Relaxed structures: Pd6Ge2Sb

In Pd6Ge2Sb, one Sb atom in 6 was replaced by Al, Ga or Pb. All runs used one cell of 54 atoms, in which the atoms and the lattice relaxed.

Pd6Ge2Sb (P31m), relaxed in r2SCAN:
{"group": "P31m", "cell": {"a": 7.051, "c": 3.322}, "sites": [["Ge", "2b", "1/3", "2/3", 0.9998], ["Pd", "3c", 0, 0.38, 0.5001], ["Pd", "3c", 0, 0.7006, 0.0001], ["Sb", "1a", 0, 0, 0.5]]}

Pd6Ge2Sb (P31m), relaxed in PBEsol:
{"group": "P31m", "cell": {"a": 7.088, "c": 3.197}, "sites": [["Ge", "2b", "1/3", "2/3", 0.0002], ["Pd", "3c", 0, 0.303, 0.9999], ["Pd", "3c", 0, 0.6242, 0.5], ["Sb", "1a", 0, 0, 0.4999]]}

Pd6Ge2Sb (P31m), relaxed in r2SCAN+rVV10:
{"group": "P31m", "cell": {"a": 7.043, "c": 3.282}, "sites": [["Ge", "2b", "1/3", "2/3", 0.0003], ["Pd", "3c", 0, 0.2999, 0.9999], ["Pd", "3c", 0, 0.6207, 0.5], ["Sb", "1a", 0, 0, 0.4999]]}

Al substituting for Sb in Pd6Ge2Sb (P31m), 1 in 6, relaxed in r2SCAN:
{"group": "R3m", "cell": {"a": 12.082, "c": 20.174}, "sites": [["Al", "3a", 0, 0, 0.9166], ["Ge", "18c", 0.0006, 0.3317, 0.8338], ["Ge", "18c", 0.0031, 0.3358, 0.666], ["Pd", "9b", 0.0952, 0.1905, 0.9955], ["Pd", "9b", 0.0959, 0.1919, 0.8385], ["Pd", "9b", 0.0978, 0.1955, 0.6675], ["Pd", "9b", 0.0985, 0.197, 0.1661], ["Pd", "9b", 0.0986, 0.1971, 0.4993], ["Pd", "9b", 0.1, 0.1999, 0.3334], ["Pd", "9b", 0.2047, 0.4094, 0.0819], ["Pd", "9b", 0.2049, 0.4098, 0.7504], ["Pd", "9b", 0.2057, 0.4114, 0.2493], ["Pd", "9b", 0.2059, 0.4118, 0.9171], ["Pd", "9b", 0.2061, 0.4122, 0.4179], ["Pd", "9b", 0.2066, 0.4131, 0.5835], ["Sb", "3a", 0, 0, 0.081], ["Sb", "3a", 0, 0, 0.2504], ["Sb", "3a", 0, 0, 0.4156], ["Sb", "3a", 0, 0, 0.583], ["Sb", "3a", 0, 0, 0.7536]]}

Al substituting for Sb in Pd6Ge2Sb (P31m), 1 in 6, relaxed in PBEsol:
{"group": "R3m", "cell": {"a": 12.163, "c": 19.385}, "sites": [["Al", "3a", 0, 0, 0.917], ["Ge", "18c", 0.0006, 0.3318, 0.8337], ["Ge", "18c", 0.0023, 0.3352, 0.6661], ["Pd", "9b", 0.0976, 0.1952, 0.996], ["Pd", "9b", 0.0977, 0.1953, 0.8381], ["Pd", "9b", 0.0992, 0.1985, 0.6673], ["Pd", "9b", 0.0999, 0.1998, 0.1659], ["Pd", "9b", 0.1001, 0.2002, 0.4998], ["Pd", "9b", 0.1009, 0.2018, 0.3332], ["Pd", "9b", 0.2064, 0.4129, 0.7503], ["Pd", "9b", 0.2066, 0.4132, 0.0824], ["Pd", "9b", 0.2072, 0.4144, 0.2495], ["Pd", "9b", 0.2075, 0.415, 0.9168], ["Pd", "9b", 0.2075, 0.415, 0.4175], ["Pd", "9b", 0.2082, 0.4164, 0.5837], ["Sb", "3a", 0, 0, 0.0803], ["Sb", "3a", 0, 0, 0.2498], ["Sb", "3a", 0, 0, 0.4161], ["Sb", "3a", 0, 0, 0.5832], ["Sb", "3a", 0, 0, 0.7537]]}

Al substituting for Sb in Pd6Ge2Sb (P31m), 1 in 6, relaxed in r2SCAN+rVV10:
{"group": "R3m", "cell": {"a": 12.097, "c": 19.826}, "sites": [["Al", "3a", 0, 0, 0.9168], ["Ge", "18c", 0.0007, 0.3318, 0.8339], ["Ge", "18c", 0.0027, 0.3354, 0.6661], ["Pd", "9b", 0.0961, 0.1922, 0.9956], ["Pd", "9b", 0.0965, 0.193, 0.8384], ["Pd", "9b", 0.0982, 0.1964, 0.6673], ["Pd", "9b", 0.0989, 0.1978, 0.166], ["Pd", "9b", 0.0991, 0.1982, 0.4994], ["Pd", "9b", 0.1002, 0.2005, 0.3333], ["Pd", "9b", 0.2053, 0.4106, 0.0821], ["Pd", "9b", 0.2053, 0.4107, 0.7503], ["Pd", "9b", 0.2062, 0.4123, 0.2493], ["Pd", "9b", 0.2065, 0.4129, 0.917], ["Pd", "9b", 0.2066, 0.4131, 0.4177], ["Pd", "9b", 0.2071, 0.4141, 0.5836], ["Sb", "3a", 0, 0, 0.0805], ["Sb", "3a", 0, 0, 0.2502], ["Sb", "3a", 0, 0, 0.4158], ["Sb", "3a", 0, 0, 0.583], ["Sb", "3a", 0, 0, 0.7537]]}

Ga substituting for Sb in Pd6Ge2Sb (P31m), 1 in 6, relaxed in r2SCAN:
{"group": "R3m", "cell": {"a": 12.081, "c": 20.195}, "sites": [["Ga", "3a", 0, 0, 0.9166], ["Ge", "18c", 0.0004, 0.3315, 0.8337], ["Ge", "18c", 0.003, 0.3358, 0.666], ["Pd", "9b", 0.0956, 0.1912, 0.9961], ["Pd", "9b", 0.0963, 0.1925, 0.8378], ["Pd", "9b", 0.0978, 0.1956, 0.6674], ["Pd", "9b", 0.0984, 0.1969, 0.4993], ["Pd", "9b", 0.0986, 0.1973, 0.1663], ["Pd", "9b", 0.0999, 0.1998, 0.3334], ["Pd", "9b", 0.2047, 0.4094, 0.0819], ["Pd", "9b", 0.2049, 0.4098, 0.7504], ["Pd", "9b", 0.2057, 0.4115, 0.2494], ["Pd", "9b", 0.2058, 0.4117, 0.9171], ["Pd", "9b", 0.206, 0.412, 0.4178], ["Pd", "9b", 0.206, 0.4121, 0.5835], ["Sb", "3a", 0, 0, 0.0814], ["Sb", "3a", 0, 0, 0.2503], ["Sb", "3a", 0, 0, 0.4156], ["Sb", "3a", 0, 0, 0.5831], ["Sb", "3a", 0, 0, 0.7532]]}

Ga substituting for Sb in Pd6Ge2Sb (P31m), 1 in 6, relaxed in PBEsol:
{"group": "R3m", "cell": {"a": 12.158, "c": 19.414}, "sites": [["Ga", "3a", 0, 0, 0.9169], ["Ge", "18c", 0.0005, 0.3317, 0.8337], ["Ge", "18c", 0.0024, 0.3353, 0.6661], ["Pd", "9b", 0.0977, 0.1953, 0.9965], ["Pd", "9b", 0.0978, 0.1956, 0.8375], ["Pd", "9b", 0.0993, 0.1986, 0.6672], ["Pd", "9b", 0.1, 0.1999, 0.1661], ["Pd", "9b", 0.1, 0.2, 0.4997], ["Pd", "9b", 0.1008, 0.2017, 0.3332], ["Pd", "9b", 0.2064, 0.4128, 0.7504], ["Pd", "9b", 0.2065, 0.413, 0.0823], ["Pd", "9b", 0.2072, 0.4144, 0.2495], ["Pd", "9b", 0.2074, 0.4148, 0.9168], ["Pd", "9b", 0.2074, 0.4148, 0.4173], ["Pd", "9b", 0.2078, 0.4155, 0.5837], ["Sb", "3a", 0, 0, 0.0809], ["Sb", "3a", 0, 0, 0.2498], ["Sb", "3a", 0, 0, 0.416], ["Sb", "3a", 0, 0, 0.5833], ["Sb", "3a", 0, 0, 0.7532]]}

Ga substituting for Sb in Pd6Ge2Sb (P31m), 1 in 6, relaxed in r2SCAN+rVV10:
{"group": "R3m", "cell": {"a": 12.09, "c": 19.865}, "sites": [["Ga", "3a", 0, 0, 0.9167], ["Ge", "18c", 0.0005, 0.3316, 0.8339], ["Ge", "18c", 0.0028, 0.3356, 0.6661], ["Pd", "9b", 0.0963, 0.1925, 0.9962], ["Pd", "9b", 0.0967, 0.1934, 0.8378], ["Pd", "9b", 0.0982, 0.1964, 0.6673], ["Pd", "9b", 0.0989, 0.1979, 0.4994], ["Pd", "9b", 0.099, 0.198, 0.1662], ["Pd", "9b", 0.1001, 0.2003, 0.3332], ["Pd", "9b", 0.2052, 0.4105, 0.0821], ["Pd", "9b", 0.2053, 0.4106, 0.7504], ["Pd", "9b", 0.2062, 0.4123, 0.2494], ["Pd", "9b", 0.2063, 0.4126, 0.917], ["Pd", "9b", 0.2064, 0.4128, 0.4176], ["Pd", "9b", 0.2066, 0.4131, 0.5836], ["Sb", "3a", 0, 0, 0.0812], ["Sb", "3a", 0, 0, 0.2501], ["Sb", "3a", 0, 0, 0.4157], ["Sb", "3a", 0, 0, 0.5831], ["Sb", "3a", 0, 0, 0.7532]]}

Pb substituting for Sb in Pd6Ge2Sb (P31m), 1 in 6, relaxed in r2SCAN:
{"group": "R3m", "cell": {"a": 12.197, "c": 20.077}, "sites": [["Ge", "18c", 0.0002, 0.3321, 0.6666], ["Ge", "18c", 0.0013, 0.3342, 0.1668], ["Pb", "3a", 0, 0, 0.9167], ["Pd", "9b", 0.0978, 0.1957, 0.6681], ["Pd", "9b", 0.0984, 0.1968, 0.4999], ["Pd", "9b", 0.0992, 0.1984, 0.1658], ["Pd", "9b", 0.0997, 0.1995, 0.3332], ["Pd", "9b", 0.102, 0.2039, 0.0009], ["Pd", "9b", 0.102, 0.2039, 0.832], ["Pd", "9b", 0.2035, 0.4069, 0.5838], ["Pd", "9b", 0.2058, 0.4117, 0.4177], ["Pd", "9b", 0.2062, 0.4124, 0.2499], ["Pd", "9b", 0.207, 0.4141, 0.748], ["Pd", "9b", 0.207, 0.4141, 0.9164], ["Pd", "9b", 0.2072, 0.4143, 0.0842], ["Sb", "3a", 0, 0, 0.0813], ["Sb", "3a", 0, 0, 0.2496], ["Sb", "3a", 0, 0, 0.4158], ["Sb", "3a", 0, 0, 0.5837], ["Sb", "3a", 0, 0, 0.7528]]}

Pb substituting for Sb in Pd6Ge2Sb (P31m), 1 in 6, relaxed in PBEsol:
{"group": "R3m", "cell": {"a": 12.257, "c": 19.344}, "sites": [["Ge", "18c", 0.0001, 0.3325, 0.6665], ["Ge", "18c", 0.0009, 0.3341, 0.1667], ["Pb", "3a", 0, 0, 0.9168], ["Pd", "9b", 0.0995, 0.199, 0.6681], ["Pd", "9b", 0.0996, 0.1993, 0.4999], ["Pd", "9b", 0.1007, 0.2014, 0.1661], ["Pd", "9b", 0.1008, 0.2015, 0.3331], ["Pd", "9b", 0.1027, 0.2054, 0.832], ["Pd", "9b", 0.1028, 0.2056, 0.001], ["Pd", "9b", 0.2052, 0.4103, 0.5836], ["Pd", "9b", 0.2072, 0.4144, 0.4174], ["Pd", "9b", 0.2077, 0.4154, 0.2501], ["Pd", "9b", 0.2082, 0.4165, 0.9163], ["Pd", "9b", 0.2084, 0.4169, 0.7486], ["Pd", "9b", 0.2085, 0.417, 0.084], ["Sb", "3a", 0, 0, 0.0819], ["Sb", "3a", 0, 0, 0.2494], ["Sb", "3a", 0, 0, 0.4159], ["Sb", "3a", 0, 0, 0.5838], ["Sb", "3a", 0, 0, 0.7521]]}

Pb substituting for Sb in Pd6Ge2Sb (P31m), 1 in 6, relaxed in r2SCAN+rVV10:
{"group": "R3m", "cell": {"a": 12.184, "c": 19.826}, "sites": [["Ge", "18c", 0.0002, 0.3323, 0.6664], ["Ge", "18c", 0.0012, 0.3341, 0.1667], ["Pb", "3a", 0, 0, 0.9168], ["Pd", "9b", 0.0982, 0.1964, 0.6681], ["Pd", "9b", 0.0986, 0.1973, 0.5], ["Pd", "9b", 0.0995, 0.199, 0.166], ["Pd", "9b", 0.0999, 0.1998, 0.3332], ["Pd", "9b", 0.102, 0.2039, 0.8321], ["Pd", "9b", 0.102, 0.204, 0.001], ["Pd", "9b", 0.2039, 0.4078, 0.5837], ["Pd", "9b", 0.2061, 0.4122, 0.4176], ["Pd", "9b", 0.2065, 0.413, 0.25], ["Pd", "9b", 0.2072, 0.4144, 0.9164], ["Pd", "9b", 0.2073, 0.4146, 0.7483], ["Pd", "9b", 0.2074, 0.4148, 0.0841], ["Sb", "3a", 0, 0, 0.0816], ["Sb", "3a", 0, 0, 0.2496], ["Sb", "3a", 0, 0, 0.4159], ["Sb", "3a", 0, 0, 0.5837], ["Sb", "3a", 0, 0, 0.7526]]}
